Relaxed structures: Ba3P2O8

In Ba3P2O8, every Ba atom was replaced by Ca, Sr or Pb. Each began in the structure of Ba3P2O8, and the atoms and the lattice relaxed within its symmetry.

Ba3P2O8 (R-3m), relaxed in PBEsol (VASP):
{"group": "R-3m", "cell": {"a": 5.596, "c": 21.009}, "sites": [["Ba", "3a", 0, 0, 0], ["Ba", "6c", 0, 0, 0.2086], ["O", "6c", 0, 0, 0.3342], ["O", "18h", 0.0306, 0.5153, 0.2336], ["P", "6c", 0, 0, 0.4077]]}

Pb3P2O8 (R-3m), unstable to distortion according to a learned potential, relaxed in PBEsol (VASP):
{"group": "R-3m", "cell": {"a": 5.458, "c": 20.17}, "sites": [["O", "6c", 0, 0, 0.3276], ["O", "18h", 0.0232, 0.5116, 0.2362], ["P", "6c", 0, 0, 0.4042], ["Pb", "3a", 0, 0, 0], ["Pb", "6c", 0, 0, 0.211]]}

Sr3P2O8 (R-3m), held on the lattice of Ba3P2O8, relaxed in PBEsol (VASP):
{"group": "R-3m", "cell": {"a": 5.596, "c": 21.009}, "sites": [["O", "6c", 0, 0, 0.3305], ["O", "18h", 0.0281, 0.514, 0.2375], ["P", "6c", 0, 0, 0.4044], ["Sr", "3a", 0, 0, 0], ["Sr", "6c", 0, 0, 0.2155]]}
